Relaxed structures: MgZnO2

In MgZnO2 at 10 GPa, every Mg atom was replaced by Cd, Sn or Hg. Each began in the structure of MgZnO2, and the atoms and the lattice relaxed at 10 GPa within its symmetry.

CdZnO2 (P3m1), at 10 GPa, relaxed in PBE (VASP):
{"group": "P3m1", "cell": {"a": 3.321, "c": 11.286}, "sites": [["Cd", "1a", 0, 0, 0.7432], ["Cd", "1b", "1/3", "2/3", 0.0192], ["O", "1a", 0, 0, 0.9328], ["O", "1b", "1/3", "2/3", 0.2116], ["O", "1b", "1/3", "2/3", 0.6575], ["O", "1c", "2/3", "1/3", 0.4353], ["Zn", "1b", "1/3", "2/3", 0.4871], ["Zn", "1c", "2/3", "1/3", 0.2632]]}

SnZnO2 (P3m1), at 10 GPa, relaxed in PBE (VASP):
{"group": "P3m1", "cell": {"a": 3.198, "c": 12.367}, "sites": [["O", "1a", 0, 0, 0.9277], ["O", "1b", "1/3", "2/3", 0.2215], ["O", "1b", "1/3", "2/3", 0.6405], ["O", "1c", "2/3", "1/3", 0.4306], ["Sn", "1a", 0, 0, 0.7435], ["Sn", "1b", "1/3", "2/3", 0.0336], ["Zn", "1b", "1/3", "2/3", 0.4814], ["Zn", "1c", "2/3", "1/3", 0.2713]]}

HgZnO2 (P3m1), at 10 GPa, relaxed in PBE (VASP):
{"group": "P3m1", "cell": {"a": 3.261, "c": 11.935}, "sites": [["Hg", "1a", 0, 0, 0.7488], ["Hg", "1b", "1/3", "2/3", 0.0309], ["O", "1a", 0, 0, 0.9274], ["O", "1b", "1/3", "2/3", 0.214], ["O", "1b", "1/3", "2/3", 0.6447], ["O", "1c", "2/3", "1/3", 0.4295], ["Zn", "1b", "1/3", "2/3", 0.4862], ["Zn", "1c", "2/3", "1/3", 0.2684]]}
